Computed properties of SnBiSbTe4 (R3m)

The starting structure is that of SnSb2Te4 (R-3m), with 1/2 of the Sb replaced by Bi in one ordered arrangement.

How was it computed?
We optimised the atoms and lattice with plane-wave rVV10 in our DFT code, keeping the symmetry. We then ran r2SCAN+rVV10 (VASP) on the result.

Computing times, on virtual CPUs of a shared Intel Xeon (Granite Rapids) server
Method | k-points | One run
rVV10 (our DFT code) | 7×7×7 | 1.9 min on 2 CPUs
r2SCAN+rVV10 (VASP) | 7×7×7 | not given
One run is the wall time to compute the 7-atom cell from scratch, at fixed geometry with those k-points, plus any analysis of its bands, orbitals and charges, which differs between methods.

Spin-orbit coupling is left out of the properties listed below, though the crystal holds Bi and Te. The geometry comes from the rVV10 functional, which tends to make lattice constants too large, by up to about 3%.

Where are the atoms?
The crystal is trigonal, R3m (No. 160, hexagonal axes), with a = 4.475 Å, c = 42.099 Å. Its sites are Sn 3a (0, 0, 0.9989); Sb 3a (0, 0, 0.5730); Te 3a (0, 0, 0.1354), 3a (0, 0, 0.8669), 3a (0, 0, 0.2873), 3a (0, 0, 0.7112); Bi 3a (0, 0, 0.4272). Sn has 6 Te at 3.20 to 3.22 Å; Bi has 6 Te at 3.12 to 3.32 Å; Sb has 6 Te at 3.07 to 3.27 Å.

What does the calculation predict?
Property | Method and value
Band gap (eV) | rVV10 gives 0.23, r2SCAN+rVV10 gives 0.42
Formation energy (eV/atom) | rVV10 gives −0.213
Volume per atom (Å³) | rVV10 gives 34.77

The rVV10 gap is so narrow that the bands may be crossed or inverted.

What has been measured?
A sample of this composition has been made, with a cell that fits R-3m (Gurbanov et al., 2021).